Crystal record: TiNbO4 (I41/a)

The starting structure is that of LaNbO4 (I4_1/a), with La replaced by Ti.

Method
The geometry is from r2SCAN (VASP, 520 eV cutoff) under symmetry constraints. Values from PBEsol (VASP) and the machine-learned potential SevenNet-0 follow a separate relaxation.

Computing times, on virtual CPUs of a shared Intel Xeon server
Method | k-points | One run
r2SCAN (VASP) | 9×9×9 | not given
r2SCAN (GPAW) | 9×9×9 | 17 min on 8 CPUs
PBEsol (VASP) | 9×9×9 | not given
LAK (VASP) | 9×9×9 | not given
HSEsol (VASP) | 5×5×5 | not given
SevenNet-0 | n/a | under 1 s on 1 CPU
One run is the wall time to compute the 12-atom cell from scratch, at fixed geometry with those k-points, plus any analysis of its bands, orbitals and charges, which differs between methods.

A machine-learned potential finds that this structure, once disturbed, distorts and gains at least 29 meV per atom. The density of states is a broadened average over interpolated bands, and can be 20% or more from the value at the Fermi level itself.

Structure
The crystal is tetragonal (I41/a). Its primitive cell in extended XYZ format, in Å:
12
Lattice="-2.4644 2.4644 5.0626 2.4644 -2.4644 5.0626 2.4644 2.4644 -5.0626" pbc="T T T"
O 1.556 1.112 4.145
O 1.352 1.556 1.613
O 1.112 0.908 6.676
O 0.908 1.352 -0.918
O -0.908 1.112 3.449
O -1.112 1.556 5.98
O 3.577 0.908 0.918
O 3.373 1.352 -1.613
Ti 0 0 0
Ti 0 2.464 2.531
Nb 0 0 5.063
Nb 2.464 0 2.531

Properties
Property | r2SCAN | PBEsol | SevenNet-0
Formation energy (eV/atom) | −2.985 | −2.816 | −2.691
Volume per atom (Å³) | 10.25 | 10.10 | 10.48
Density of states within 0.4 eV of E_F (states/eV per atom) | 0.60 | 0.66 | n/a

It has no band gap in r2SCAN, and the states at the Fermi level are mainly Nb d and Ti d.

Experiment
A sample of this composition has been made, with a cell that fits P42/mnm (quoted by Hiroi, 2015).

Stability
At 0 K, SevenNet-0 finds it unstable against strain. In r2SCAN another structure, of space group Cmmm, lies 106 meV/atom lower.